Computed properties of ScCu3AuSn (R3m)

ScCu3AuSn was modelled from ScCu4Sn (F-43m) by replacing 25% of the Cu by Au in an ordered pattern.

Method
We optimised the atoms and lattice with plane-wave r2SCAN in our DFT code, keeping the symmetry. For comparison we relaxed it with PBEsol (our DFT code), the machine-learned potential PET-MAD-S 1.6 and GAM (VASP).

Computing times, on virtual CPUs of a shared AMD EPYC server
Method | k-points | One run
r2SCAN (our DFT code) | 10×10×10 | 1.7 min on 1 CPU
PBEsol (our DFT code) | 10×10×10 | 64 s on 1 CPU
GAM (VASP) | 10×10×10 | not given
PET-MAD-S 1.6 | n/a | under 1 s on 1 CPU
One run is the wall time to compute the 6-atom cell from scratch, at fixed geometry with those k-points, plus any analysis of its bands, orbitals and charges, which differs between methods.

GAM is a nonseparable gradient functional of the Minnesota family, made for molecules, including those with transition metals. The density of states is a broadened average over interpolated bands, and can be 20% or more from the value at the Fermi level itself.

Properties
Property | Method and value
Formation energy (eV/atom) | r2SCAN gives −0.255, PBEsol gives −0.282, PET-MAD-S 1.6 gives −0.290, GAM gives −0.202
Volume per atom (Å³) | r2SCAN gives 16.00, PBEsol gives 15.63, PET-MAD-S 1.6 gives 15.88, GAM gives 16.87
Bulk modulus (GPa) | PET-MAD-S 1.6 gives 111
Density of states within 0.4 eV of E_F (states/eV per atom) | r2SCAN gives 0.51, PBEsol gives 0.57, GAM gives 0.62

It has no band gap in r2SCAN.

Stability
At 0 K, r2SCAN finds no imaginary vibration at the zone centre, though PBEsol finds almost no stiffness against one strain.

Structure
The crystal is trigonal (R3m). Its primitive cell in POSCAR format:
ScCu3AuSn
1.0
0 3.4939 3.4939
3.7867 -0.2928 3.7867
3.4939 3.4939 0
Sc Au Cu Sn
1 1 3 1
Direct
0.999 0.0029 0.999
0.3672 0.8985 0.3672
0.3693 0.3908 0.8706
0.3693 0.3908 0.3693
0.8706 0.3908 0.3693
0.7746 0.6762 0.7746